Relaxed structures: BrF3

In BrF3, every Br atom was replaced by Cl or I. Each began in the structure of BrF3, and the atoms and the lattice relaxed within its symmetry.

BrF3 (Cmc21), relaxed in rev-vdW-DF2 (Quantum ESPRESSO) (doubtful):
{"group": "Cmc2_1", "cell": {"a": 5.489, "b": 7.789, "c": 6.089}, "sites": [["Br", "4a", 0, 0.1649, 0.2422], ["F", "4a", 0, 0.0682, 0.9108], ["F", "4a", 0, 0.2697, 0.5084], ["F", "4a", 0, 0.3748, 0.1087]]}

BrF3 (Cmc21), relaxed in r2SCAN+D3(BJ) (GPAW):
{"group": "Cmc2_1", "cell": {"a": 5.319, "b": 7.61, "c": 6.205}, "sites": [["Br", "4a", 0, 0.1601, 0.2417], ["F", "4a", 0, 0.0739, 0.9062], ["F", "4a", 0, 0.2614, 0.5013], ["F", "4a", 0, 0.376, 0.1208]]}

BrF3 (Cmc21), relaxed in LDA (SIESTA) (doubtful: it relaxed to a cell whose proportions differ from the given one's by over 8%):
{"group": "Cmc2_1", "cell": {"a": 4.92, "b": 7.15, "c": 6.105}, "sites": [["Br", "4a", 0, 0.1602, 0.2356], ["F", "4a", 0, 0.0948, 0.896], ["F", "4a", 0, 0.2559, 0.5109], ["F", "4a", 0, 0.3976, 0.1275]]}

ClF3 (Cmc21), relaxed in rev-vdW-DF2 (Quantum ESPRESSO) (doubtful):
{"group": "Cmc2_1", "cell": {"a": 5.381, "b": 7.304, "c": 6.19}, "sites": [["Cl", "4a", 0, 0.1661, 0.2534], ["F", "4a", 0, 0.0573, 0.8941], ["F", "4a", 0, 0.2658, 0.4929], ["F", "4a", 0, 0.3781, 0.1297]]}

ClF3 (Cmc21), relaxed in PBEsol+D3(BJ) (GPAW):
{"group": "Cmc2_1", "cell": {"a": 5.454, "b": 7.336, "c": 6.02}, "sites": [["Cl", "4a", 0, 0.1661, 0.2526], ["F", "4a", 0, 0.054, 0.8994], ["F", "4a", 0, 0.2667, 0.4947], ["F", "4a", 0, 0.372, 0.1233]]}

ClF3 (Cmc21), relaxed in LDA (SIESTA):
{"group": "Cmc2_1", "cell": {"a": 4.946, "b": 7.055, "c": 5.725}, "sites": [["Cl", "4a", 0, 0.1701, 0.2448], ["F", "4a", 0, 0.0753, 0.8991], ["F", "4a", 0, 0.2688, 0.5104], ["F", "4a", 0, 0.3871, 0.1156]]}
